Relaxed structures: Cu2AlGaS4

In Cu2AlGaS4, every Al atom was replaced by B or In. Each began in the structure of Cu2AlGaS4, and the atoms and the lattice relaxed within its symmetry.

Cu2GaBS4 (I-4), relaxed in PBEsol (VASP):
{"group": "I-4", "cell": {"a": 5.094, "c": 9.835}, "sites": [["B", "2b", 0, 0, 0.5], ["Cu", "2a", 0, 0, 0], ["Cu", "2c", 0, 0.5, 0.25], ["Ga", "2d", 0, 0.5, 0.75], ["S", "8g", 0.2178, 0.2246, 0.3879]]}
